Relaxed structures: HfRh4Zn2Si

In HfRh4Zn2Si, every Zn atom was replaced by Cu, Ag or In. Each began in the structure of HfRh4Zn2Si, and the atoms and the lattice relaxed within its symmetry.

HfRh4Zn2Si (P4/mmm), relaxed in PBEsol (our DFT code):
{"group": "P4/mmm", "cell": {"a": 4.17, "c": 6.327}, "sites": [["Hf", "1a", 0, 0, 0], ["Rh", "4i", 0, 0.5, 0.2711], ["Si", "1d", 0.5, 0.5, 0.5], ["Zn", "1b", 0, 0, 0.5], ["Zn", "1c", 0.5, 0.5, 0]]}

HfRh4Zn2Si (P4/mmm), relaxed in optB88-vdW (VASP):
{"group": "P4/mmm", "cell": {"a": 4.221, "c": 6.417}, "sites": [["Hf", "1a", 0, 0, 0], ["Rh", "4i", 0, 0.5, 0.2702], ["Si", "1d", 0.5, 0.5, 0.5], ["Zn", "1b", 0, 0, 0.5], ["Zn", "1c", 0.5, 0.5, 0]]}

HfRh4Zn2Si (P4/mmm), relaxed in HSE06 (our DFT code):
{"group": "P4/mmm", "cell": {"a": 4.198, "c": 6.305}, "sites": [["Hf", "1a", 0, 0, 0], ["Rh", "4i", 0, 0.5, 0.2708], ["Si", "1d", 0.5, 0.5, 0.5], ["Zn", "1b", 0, 0, 0.5], ["Zn", "1c", 0.5, 0.5, 0]]}

HfRh4Zn2Si (P4/mmm), relaxed in HSEsol+SOC (our DFT code):
{"group": "P4/mmm", "cell": {"a": 4.165, "c": 6.251}, "sites": [["Hf", "1a", 0, 0, 0], ["Rh", "4i", 0, 0.5, 0.2705], ["Si", "1d", 0.5, 0.5, 0.5], ["Zn", "1b", 0, 0, 0.5], ["Zn", "1c", 0.5, 0.5, 0]]}

HfRh4Cu2Si (P4/mmm), relaxed in PBEsol (our DFT code):
{"group": "P4/mmm", "cell": {"a": 4.143, "c": 6.26}, "sites": [["Cu", "1b", 0, 0, 0.5], ["Cu", "1c", 0.5, 0.5, 0], ["Hf", "1a", 0, 0, 0], ["Rh", "4i", 0, 0.5, 0.2727], ["Si", "1d", 0.5, 0.5, 0.5]]}

HfRh4Cu2Si (P4/mmm), relaxed in optB88-vdW (VASP):
{"group": "P4/mmm", "cell": {"a": 4.208, "c": 6.301}, "sites": [["Cu", "1b", 0, 0, 0.5], ["Cu", "1c", 0.5, 0.5, 0], ["Hf", "1a", 0, 0, 0], ["Rh", "4i", 0, 0.5, 0.2711], ["Si", "1d", 0.5, 0.5, 0.5]]}

HfRh4Cu2Si (P4/mmm), relaxed in HSE06 (our DFT code):
{"group": "P4/mmm", "cell": {"a": 4.185, "c": 6.204}, "sites": [["Cu", "1b", 0, 0, 0.5], ["Cu", "1c", 0.5, 0.5, 0], ["Hf", "1a", 0, 0, 0], ["Rh", "4i", 0, 0.5, 0.2718], ["Si", "1d", 0.5, 0.5, 0.5]]}

HfRh4Cu2Si (P4/mmm), relaxed in HSEsol+SOC (our DFT code):
{"group": "P4/mmm", "cell": {"a": 4.148, "c": 6.157}, "sites": [["Cu", "1b", 0, 0, 0.5], ["Cu", "1c", 0.5, 0.5, 0], ["Hf", "1a", 0, 0, 0], ["Rh", "4i", 0, 0.5, 0.2714], ["Si", "1d", 0.5, 0.5, 0.5]]}

HfRh4Ag2Si (P4/mmm), relaxed in PBEsol (our DFT code):
{"group": "P4/mmm", "cell": {"a": 4.285, "c": 6.411}, "sites": [["Ag", "1b", 0, 0, 0.5], ["Ag", "1c", 0.5, 0.5, 0], ["Hf", "1a", 0, 0, 0], ["Rh", "4i", 0, 0.5, 0.2697], ["Si", "1d", 0.5, 0.5, 0.5]]}

HfRh4Ag2Si (P4/mmm), relaxed in optB88-vdW (VASP):
{"group": "P4/mmm", "cell": {"a": 4.356, "c": 6.449}, "sites": [["Ag", "1b", 0, 0, 0.5], ["Ag", "1c", 0.5, 0.5, 0], ["Hf", "1a", 0, 0, 0], ["Rh", "4i", 0, 0.5, 0.2678], ["Si", "1d", 0.5, 0.5, 0.5]]}

HfRh4Ag2Si (P4/mmm), relaxed in HSE06 (our DFT code):
{"group": "P4/mmm", "cell": {"a": 4.324, "c": 6.374}, "sites": [["Ag", "1b", 0, 0, 0.5], ["Ag", "1c", 0.5, 0.5, 0], ["Hf", "1a", 0, 0, 0], ["Rh", "4i", 0, 0.5, 0.2687], ["Si", "1d", 0.5, 0.5, 0.5]]}

HfRh4Ag2Si (P4/mmm), relaxed in HSEsol+SOC (our DFT code):
{"group": "P4/mmm", "cell": {"a": 4.284, "c": 6.326}, "sites": [["Ag", "1b", 0, 0, 0.5], ["Ag", "1c", 0.5, 0.5, 0], ["Hf", "1a", 0, 0, 0], ["Rh", "4i", 0, 0.5, 0.2686], ["Si", "1d", 0.5, 0.5, 0.5]]}

HfRh4In2Si (P4/mmm), relaxed in PBEsol (our DFT code):
{"group": "P4/mmm", "cell": {"a": 4.249, "c": 6.836}, "sites": [["Hf", "1a", 0, 0, 0], ["In", "1b", 0, 0, 0.5], ["In", "1c", 0.5, 0.5, 0], ["Rh", "4i", 0, 0.5, 0.2698], ["Si", "1d", 0.5, 0.5, 0.5]]}

HfRh4In2Si (P4/mmm), relaxed in optB88-vdW (VASP):
{"group": "P4/mmm", "cell": {"a": 4.311, "c": 6.902}, "sites": [["Hf", "1a", 0, 0, 0], ["In", "1b", 0, 0, 0.5], ["In", "1c", 0.5, 0.5, 0], ["Rh", "4i", 0, 0.5, 0.2676], ["Si", "1d", 0.5, 0.5, 0.5]]}

HfRh4In2Si (P4/mmm), relaxed in HSE06 (our DFT code):
{"group": "P4/mmm", "cell": {"a": 4.245, "c": 6.895}, "sites": [["Hf", "1a", 0, 0, 0], ["In", "1b", 0, 0, 0.5], ["In", "1c", 0.5, 0.5, 0], ["Rh", "4i", 0, 0.5, 0.2701], ["Si", "1d", 0.5, 0.5, 0.5]]}

HfRh4In2Si (P4/mmm), relaxed in HSEsol+SOC (our DFT code):
{"group": "P4/mmm", "cell": {"a": 4.211, "c": 6.839}, "sites": [["Hf", "1a", 0, 0, 0], ["In", "1b", 0, 0, 0.5], ["In", "1c", 0.5, 0.5, 0], ["Rh", "4i", 0, 0.5, 0.27], ["Si", "1d", 0.5, 0.5, 0.5]]}

HfRh4Ag2Si (P4/mmm), held on the lattice of HfRh4Zn2Si, relaxed in r2SCAN (our DFT code):
{"group": "P4/mmm", "cell": {"a": 4.19, "c": 6.34}, "sites": [["Ag", "1b", 0, 0, 0.5], ["Ag", "1c", 0.5, 0.5, 0], ["Hf", "1a", 0, 0, 0], ["Rh", "4i", 0, 0.5, 0.2688], ["Si", "1d", 0.5, 0.5, 0.5]]}

HfRh4Ag2Si (P4/mmm), held on the lattice of HfRh4Zn2Si, relaxed in PBEsol (our DFT code):
{"group": "P4/mmm", "cell": {"a": 4.17, "c": 6.326}, "sites": [["Ag", "1b", 0, 0, 0.5], ["Ag", "1c", 0.5, 0.5, 0], ["Hf", "1a", 0, 0, 0], ["Rh", "4i", 0, 0.5, 0.2691], ["Si", "1d", 0.5, 0.5, 0.5]]}

HfRh4Ag2Si (P4/mmm), held on the lattice of HfRh4Zn2Si, relaxed in optB88-vdW (VASP):
{"group": "P4/mmm", "cell": {"a": 4.221, "c": 6.417}, "sites": [["Ag", "1b", 0, 0, 0.5], ["Ag", "1c", 0.5, 0.5, 0], ["Hf", "1a", 0, 0, 0], ["Rh", "4i", 0, 0.5, 0.2679], ["Si", "1d", 0.5, 0.5, 0.5]]}

HfRh4Ag2Si (P4/mmm), held on the lattice of HfRh4Zn2Si, relaxed in HSE06 (our DFT code):
{"group": "P4/mmm", "cell": {"a": 4.198, "c": 6.305}, "sites": [["Ag", "1b", 0, 0, 0.5], ["Ag", "1c", 0.5, 0.5, 0], ["Hf", "1a", 0, 0, 0], ["Rh", "4i", 0, 0.5, 0.2683], ["Si", "1d", 0.5, 0.5, 0.5]]}

HfRh4Ag2Si (P4/mmm), held on the lattice of HfRh4Zn2Si, relaxed in HSEsol+SOC (our DFT code):
{"group": "P4/mmm", "cell": {"a": 4.165, "c": 6.25}, "sites": [["Ag", "1b", 0, 0, 0.5], ["Ag", "1c", 0.5, 0.5, 0], ["Hf", "1a", 0, 0, 0], ["Rh", "4i", 0, 0.5, 0.2682], ["Si", "1d", 0.5, 0.5, 0.5]]}
